Relaxed structures: InGaAl2N4

The amount of C in InGaAl2N4 was varied, by putting it in place of one N atom (next to 3 Al and 1 Ga) in cells of 32, 16 and 8 atoms. In each cell the atoms and the lattice relaxed.

C substituting for N (next to 3 Al and 1 Ga) in InGaAl2N4 (Pm), 6.25% C, spin-polarized, relaxed in PBE (Quantum ESPRESSO):
32
Lattice="-5.2621 0 -5.7107 5.2608 0 -5.7097 5.2615 -6.5338 0.0005" pbc="T T T"
N 1.92 -1.641 -10.303
N -0.701 0 -9.571
Al 2.621 -3.269 -9.521
N 1.96 -3.27 -7.784
N -3.282 0 -7.765
N 1.947 0 -7.78
Ga 0.017 -3.283 -7.674
Ga 5.279 -3.251 -7.673
Ga -0.006 0 -7.655
N -0.454 -4.893 -6.582
In 2.637 -4.895 -6.625
N 4.806 -4.876 -6.631
In 7.903 -4.9 -6.64
N -0.455 -1.657 -6.632
In -2.624 -1.639 -6.625
In 2.641 -1.634 -6.64
N 4.808 -1.641 -6.582
Al -0.015 -4.907 -4.712
Al 5.256 -4.842 -4.743
Al -0.005 -1.692 -4.744
Al 5.246 -1.626 -4.711
N 1.921 -4.893 -4.593
N 7.196 -4.893 -4.603
N 1.935 -1.641 -4.604
N -0.697 -3.297 -3.868
N 4.565 -3.237 -3.867
Al 2.621 -3.264 -3.811
Al -2.715 0 -3.827
C -0.621 0 -3.837
Al 2.596 0 -3.813
N 1.96 -3.264 -2.074
Ga 0.015 0 -1.94

C substituting for N (next to 3 Al and 1 Ga) in InGaAl2N4 (Pm), 12.5% C, spin-polarized, relaxed in PBE (Quantum ESPRESSO):
16
Lattice="-5.3079 3.2722 0.0048 5.3079 3.2722 -0.0048 0.0052 -3.2722 -5.7067" pbc="T T T"
Al 0.012 -1.667 -4.735
Al 0.012 1.667 -4.735
N -3.363 1.639 -4.594
N 1.945 1.633 -4.599
N -0.705 3.272 -3.868
Al -2.712 0 -3.804
C -0.688 0 -3.842
Al 2.635 0 -3.81
N 1.942 3.272 -2.06
Ga 0.045 0 -1.969
N -3.301 3.272 -2.045
Ga 0 3.272 -1.947
In -2.63 1.623 -0.915
N -0.461 1.626 -0.902
In 2.677 1.649 -0.92
N -0.461 4.918 -0.902

C substituting for N (next to 3 Al and 1 Ga) in InGaAl2N4 (Pm), 25% C, relaxed in PBE (Quantum ESPRESSO):
8
Lattice="0 -3.1823 0 -5.4397 0 0.0357 0.0385 0 -5.818" pbc="T T T"
Al -5.329 -1.591 -4.874
N -3.43 -1.591 -4.706
C -0.744 0 -3.857
Al -2.775 0 -3.839
N -3.429 0 -2.068
Ga -5.396 0 -1.963
In -2.643 -1.591 -0.895
N -0.47 -1.591 -0.91
